Tetragonal RuPt4Ni3 from first principles

The starting structure is a calculated one from the Alexandria database (agm006066242).

Structure relaxed by r2SCAN in our DFT code. Relaxed separately: the hybrid HSE06 (our DFT code), PBEsol (our DFT code) and the machine-learned potential MACE-MPA-0.

Computing times, on virtual CPUs of a shared AMD EPYC server
Method | k-points | One run
r2SCAN (our DFT code) | 10×10×10 | 3.3 min on 1 CPU
PBEsol (our DFT code) | 10×10×10 | 1.7 min on 1 CPU
r2SCAN+SOC (VASP) | 10×10×10 | not given
r2SCAN+rVV10 (our DFT code) | 10×10×10 | 82 s on 2 CPUs
HSE06 (our DFT code) | 8×8×8 | 50 s on 16 CPUs
MACE-MPA-0 | n/a | under 1 s on 1 CPU
PBEsol+DMFT (w2dynamics) | 10×10×10 | not given
One run is the wall time to compute the 8-atom cell from scratch, at fixed geometry with those k-points, plus any analysis of its bands, orbitals and charges, which differs between methods. DMFT's k-points and times are for primitive cells, which can have fewer atoms, and one run covers its bands and all the iterations of its loop.

r2SCAN tends to overstate a metal's moments. HSE06 tends to make a metal's bands too wide and its moments too large, so a GGA is often nearer to measurement. The density of states is a broadened average over interpolated bands, and can be 20% or more from the value at the Fermi level itself. The spins were started parallel, and another order may lie lower.

Formation energy (eV/atom): r2SCAN gives −0.053, PBEsol gives −0.030, MACE-MPA-0 gives −0.042
Spin moment per atom (μB): r2SCAN gives 0.64, HSE06 gives 0.99, PBEsol gives 0.29
Volume per atom (Å³): r2SCAN gives 13.51, PBEsol gives 13.17, MACE-MPA-0 gives 13.78
Bulk modulus (GPa): r2SCAN gives 221, PBEsol gives 264, MACE-MPA-0 gives 241
Density of states at E_F (states/eV per atom): r2SCAN gives 1.20, HSE06 gives 0.24, PBEsol gives 1.61
Shear modulus (GPa): r2SCAN gives 98, PBEsol gives 115, MACE-MPA-0 gives 97

It has no band gap in r2SCAN, and the states at the Fermi level are mainly Ni d and Pt d. It has none in HSE06 either. Dynamical mean-field theory (PBEsol+DMFT in w2dynamics; U = 8.5 eV and J = 0.93 eV on Ni d; U = 4.7 eV and J = 0.62 eV on Ru d) describes the paramagnet at 600 K. Such results depend on U and J. The paramagnet is a Fermi liquid. It has a mass enhancement of 1.7 and no large unscreened d moment.

At 0 K, PBEsol finds no imaginary vibration at the zone centre.

The crystal is tetragonal (I4/mmm). Its primitive cell in POSCAR format:
RuPt4Ni3
1.0
-3.8267 0 0
0 3.8267 0
1.9133 -1.9133 -7.3794
Ni Ru Pt
3 1 4
Direct
0 0 0
0.7521 0.7521 0.5041
0.2479 0.2479 0.4959
0.5 0.5 0
0.8726 0.3726 0.7452
0.1274 0.6274 0.2548
0.3726 0.8726 0.7452
0.6274 0.1274 0.2548